Mg10ZnAs (Amm2)

This crystal was modelled from Mg10AlAs (Amm2; itself made from Mg5Sn by substitution) by replacing Al by Zn.

Method
Structure relaxed by PBEsol in the program VASP. Also run on that structure: r2SCAN+rVV10 (VASP). Relaxed separately: the machine-learned potential SevenNet-l3i5.

Computing times, on virtual CPUs of a shared server
Method | k-points | One run
PBEsol (VASP) | 10×10×3 | 4.2 min on 2 CPUs
r2SCAN+rVV10 (VASP) | 10×10×3 | 10 min on 12 CPUs
SevenNet-l3i5 | n/a | under 1 s on 1 CPU
One run is the wall time to compute the 12-atom cell from scratch, at fixed geometry with those k-points, plus any analysis of its bands, orbitals and charges, which differs between methods.

The density of states is a broadened average over interpolated bands, and can be 20% or more from the value at the Fermi level itself.

Structure
The crystal is orthorhombic (Amm2). Its primitive cell in POSCAR format:
Mg10ZnAs
1.0
3.1768 0 0
-1.5884 7.8668 0
0 0 10.0388
Mg Zn As
10 1 1
Direct
0.9996 0.9991 0.747
0.6708 0.3416 0.759
0.3328 0.6657 0.7514
0.8826 0.7653 0.5
0.5652 0.1304 0.5
0.9996 0.9991 0.253
0.6708 0.3416 0.241
0.3328 0.6657 0.2486
0.8771 0.7543 0
0.5552 0.1103 0
0.2187 0.4374 0
0.2281 0.4561 0.5

Stability
At 0 K, SevenNet-l3i5 finds almost no stiffness against one strain.

Properties
Property | Method and value
Formation energy (eV/atom) | PBEsol gives −0.032, SevenNet-l3i5 gives −0.034
Volume per atom (Å³) | PBEsol gives 20.91, SevenNet-l3i5 gives 21.58
Density of states within 0.4 eV of E_F (states/eV per atom) | PBEsol gives 0.39, r2SCAN+rVV10 gives 0.35

It has no band gap in PBEsol, and the states at the Fermi level are mainly Mg s and Mg p.